Relaxed structures: Ga7P4Sb3

Biaxial strain was applied to Ga7P4Sb3 in the (11-20) plane. Positive strain is tensile. Indices refer to the conventional cell of the ordered crystal (R3m). On the cubic axes of the simpler crystal in which P and Sb aren't told apart, (11-20) is of the type {110}. The atoms and the rest of the lattice relaxed, so that the only stress is the imposed one.

Ga7P4Sb3 (R3m), -1.5% biaxial strain in the (11-20) plane, relaxed in r2SCAN (VASP):
{"group": "Cm", "cell": {"a": 6.932, "b": 4.1, "c": 23.053, "beta": 95.75}, "sites": [["Ga", "2a", 0.0689, 0.5, 0.7145], ["Ga", "2a", 0.1418, 0, 0.4247], ["Ga", "2a", 0.2203, 0.5, 0.1613], ["Ga", "2a", 0.2809, 0, 0.8461], ["Ga", "2a", 0.3507, 0.5, 0.5567], ["Ga", "2a", 0.4316, 0, 0.2928], ["Ga", "2a", 0.4978, 0.5, 0.0042], ["P", "2a", 0.1057, 0.5, 0.8162], ["P", "2a", 0.1757, 0, 0.5271], ["P", "2a", 0.2565, 0.5, 0.2627], ["P", "2a", 0.4667, 0, 0.395], ["Sb", "2a", 0.0426, 0, 0.1172], ["Sb", "2a", 0.3201, 0, 0.9605], ["Sb", "2a", 0.3907, 0.5, 0.6709]]}

Ga7P4Sb3 (R3m), -1.5% biaxial strain in the (11-20) plane, relaxed in PBEsol (VASP):
{"group": "Cm", "cell": {"a": 6.91, "b": 4.09, "c": 22.981, "beta": 95.75}, "sites": [["Ga", "2a", 0.0697, 0.5, 0.7147], ["Ga", "2a", 0.1406, 0, 0.4247], ["Ga", "2a", 0.2206, 0.5, 0.1618], ["Ga", "2a", 0.2802, 0, 0.8452], ["Ga", "2a", 0.3494, 0.5, 0.5564], ["Ga", "2a", 0.4317, 0, 0.2931], ["Ga", "2a", 0.4993, 0.5, 0.0042], ["P", "2a", 0.1057, 0.5, 0.8164], ["P", "2a", 0.1747, 0, 0.5272], ["P", "2a", 0.2569, 0.5, 0.2633], ["P", "2a", 0.466, 0, 0.3954], ["Sb", "2a", 0.0423, 0, 0.1172], ["Sb", "2a", 0.3211, 0, 0.9599], ["Sb", "2a", 0.3918, 0.5, 0.6706]]}

Ga7P4Sb3 (R3m), -0.75% biaxial strain in the (11-20) plane, relaxed in r2SCAN (VASP):
{"group": "Cm", "cell": {"a": 6.985, "b": 4.082, "c": 23.229, "beta": 95.75}, "sites": [["Ga", "2a", 0.0001, 0, 0.0043], ["Ga", "2a", 0.0699, 0.5, 0.7146], ["Ga", "2a", 0.1415, 0, 0.425], ["Ga", "2a", 0.2204, 0.5, 0.1614], ["Ga", "2a", 0.2819, 0, 0.8462], ["Ga", "2a", 0.3511, 0.5, 0.5569], ["Ga", "2a", 0.4313, 0, 0.293], ["P", "2a", 0.1057, 0.5, 0.816], ["P", "2a", 0.1752, 0, 0.527], ["P", "2a", 0.2553, 0.5, 0.2625], ["P", "2a", 0.4655, 0, 0.3948], ["Sb", "2a", 0.0412, 0, 0.1171], ["Sb", "2a", 0.3207, 0, 0.9604], ["Sb", "2a", 0.3902, 0.5, 0.6709]]}

Ga7P4Sb3 (R3m), -0.75% biaxial strain in the (11-20) plane, relaxed in PBEsol (VASP):
{"group": "Cm", "cell": {"a": 6.963, "b": 4.069, "c": 23.156, "beta": 95.75}, "sites": [["Ga", "2a", 0.0006, 0, 0.0043], ["Ga", "2a", 0.071, 0.5, 0.7147], ["Ga", "2a", 0.1411, 0, 0.4249], ["Ga", "2a", 0.2206, 0.5, 0.1619], ["Ga", "2a", 0.281, 0, 0.8453], ["Ga", "2a", 0.3509, 0.5, 0.5567], ["Ga", "2a", 0.4313, 0, 0.2932], ["P", "2a", 0.1055, 0.5, 0.8161], ["P", "2a", 0.1752, 0, 0.5271], ["P", "2a", 0.2554, 0.5, 0.2631], ["P", "2a", 0.4653, 0, 0.3952], ["Sb", "2a", 0.0404, 0, 0.1171], ["Sb", "2a", 0.3206, 0, 0.9598], ["Sb", "2a", 0.3911, 0.5, 0.6706]]}

Ga7P4Sb3 (R3m), +0.75% biaxial strain in the (11-20) plane, relaxed in r2SCAN (VASP):
{"group": "Cm", "cell": {"a": 7.091, "b": 4.044, "c": 23.58, "beta": 95.75}, "sites": [["Ga", "2a", 0.0022, 0, 0.0045], ["Ga", "2a", 0.0731, 0.5, 0.7147], ["Ga", "2a", 0.142, 0, 0.4254], ["Ga", "2a", 0.2205, 0.5, 0.1614], ["Ga", "2a", 0.2826, 0, 0.8464], ["Ga", "2a", 0.3536, 0.5, 0.5573], ["Ga", "2a", 0.4309, 0, 0.2932], ["P", "2a", 0.1052, 0.5, 0.8155], ["P", "2a", 0.1761, 0, 0.5268], ["P", "2a", 0.2531, 0.5, 0.262], ["P", "2a", 0.4645, 0, 0.3945], ["Sb", "2a", 0.0368, 0, 0.117], ["Sb", "2a", 0.319, 0, 0.9604], ["Sb", "2a", 0.3904, 0.5, 0.6708]]}

Ga7P4Sb3 (R3m), +0.75% biaxial strain in the (11-20) plane, relaxed in PBEsol (VASP):
{"group": "Cm", "cell": {"a": 7.068, "b": 4.034, "c": 23.506, "beta": 95.75}, "sites": [["Ga", "2a", 0.069, 0.5, 0.7066], ["Ga", "2a", 0.1469, 0, 0.443], ["Ga", "2a", 0.2176, 0.5, 0.1544], ["Ga", "2a", 0.2789, 0, 0.8379], ["Ga", "2a", 0.3579, 0.5, 0.5748], ["Ga", "2a", 0.4278, 0, 0.2852], ["Ga", "2a", 0.4976, 0.5, 0.9954], ["P", "2a", 0.0354, 0.5, 0.6052], ["P", "2a", 0.2466, 0, 0.7373], ["P", "2a", 0.3243, 0.5, 0.4733], ["P", "2a", 0.3949, 0, 0.1843], ["Sb", "2a", 0.1105, 0, 0.3295], ["Sb", "2a", 0.1806, 0.5, 0.0402], ["Sb", "2a", 0.462, 0.5, 0.883]]}

Ga7P4Sb3 (R3m), +1.5% biaxial strain in the (11-20) plane, relaxed in r2SCAN (VASP):
{"group": "Cm", "cell": {"a": 7.143, "b": 4.03, "c": 23.755, "beta": 95.75}, "sites": [["Ga", "2a", 0.0686, 0.5, 0.7068], ["Ga", "2a", 0.1456, 0, 0.4425], ["Ga", "2a", 0.2178, 0.5, 0.1536], ["Ga", "2a", 0.2791, 0, 0.8385], ["Ga", "2a", 0.3578, 0.5, 0.5745], ["Ga", "2a", 0.4262, 0, 0.2852], ["Ga", "2a", 0.4973, 0.5, 0.9954], ["P", "2a", 0.0357, 0.5, 0.6057], ["P", "2a", 0.2469, 0, 0.7381], ["P", "2a", 0.3236, 0.5, 0.4734], ["P", "2a", 0.3955, 0, 0.1846], ["Sb", "2a", 0.1101, 0, 0.3291], ["Sb", "2a", 0.1817, 0.5, 0.0397], ["Sb", "2a", 0.464, 0.5, 0.883]]}

Ga7P4Sb3 (R3m), +1.5% biaxial strain in the (11-20) plane, relaxed in PBEsol (VASP):
{"group": "Cm", "cell": {"a": 7.121, "b": 4.016, "c": 23.681, "beta": 95.75}, "sites": [["Ga", "2a", 0.0692, 0.5, 0.7066], ["Ga", "2a", 0.1463, 0, 0.443], ["Ga", "2a", 0.2172, 0.5, 0.154], ["Ga", "2a", 0.2785, 0, 0.8379], ["Ga", "2a", 0.3577, 0.5, 0.5748], ["Ga", "2a", 0.4266, 0, 0.2849], ["Ga", "2a", 0.4966, 0.5, 0.9952], ["P", "2a", 0.0358, 0.5, 0.6055], ["P", "2a", 0.2474, 0, 0.7376], ["P", "2a", 0.3243, 0.5, 0.4735], ["P", "2a", 0.3952, 0, 0.1843], ["Sb", "2a", 0.1112, 0, 0.3295], ["Sb", "2a", 0.181, 0.5, 0.04], ["Sb", "2a", 0.4632, 0.5, 0.883]]}

Ga7P4Sb3 (R3m), +1.5% biaxial strain in the (11-20) plane, other dimensions held, relaxed in r2SCAN (VASP):
{"group": "Cm", "cell": {"a": 7.143, "b": 4.063, "c": 23.755, "beta": 95.75}, "sites": [["Ga", "2a", 0.0688, 0.5, 0.7068], ["Ga", "2a", 0.1459, 0, 0.4426], ["Ga", "2a", 0.2178, 0.5, 0.1536], ["Ga", "2a", 0.2797, 0, 0.8386], ["Ga", "2a", 0.3578, 0.5, 0.5745], ["Ga", "2a", 0.4268, 0, 0.2854], ["Ga", "2a", 0.4979, 0.5, 0.9955], ["P", "2a", 0.0354, 0.5, 0.6057], ["P", "2a", 0.2467, 0, 0.7381], ["P", "2a", 0.3236, 0.5, 0.4733], ["P", "2a", 0.3952, 0, 0.1846], ["Sb", "2a", 0.1097, 0, 0.329], ["Sb", "2a", 0.1812, 0.5, 0.0395], ["Sb", "2a", 0.4635, 0.5, 0.8829]]}

Ga7P4Sb3 (R3m), +1.5% biaxial strain in the (11-20) plane, other dimensions held, relaxed in PBEsol (VASP):
{"group": "Cm", "cell": {"a": 7.121, "b": 4.05, "c": 23.681, "beta": 95.75}, "sites": [["Ga", "2a", 0.0024, 0, 0.0046], ["Ga", "2a", 0.0724, 0.5, 0.7148], ["Ga", "2a", 0.1421, 0, 0.4252], ["Ga", "2a", 0.2211, 0.5, 0.162], ["Ga", "2a", 0.2825, 0, 0.8458], ["Ga", "2a", 0.3533, 0.5, 0.5571], ["Ga", "2a", 0.4312, 0, 0.2934], ["P", "2a", 0.105, 0.5, 0.8156], ["P", "2a", 0.1757, 0, 0.5266], ["P", "2a", 0.2534, 0.5, 0.2624], ["P", "2a", 0.4646, 0, 0.3946], ["Sb", "2a", 0.0378, 0, 0.1171], ["Sb", "2a", 0.3191, 0, 0.96], ["Sb", "2a", 0.3894, 0.5, 0.6707]]}
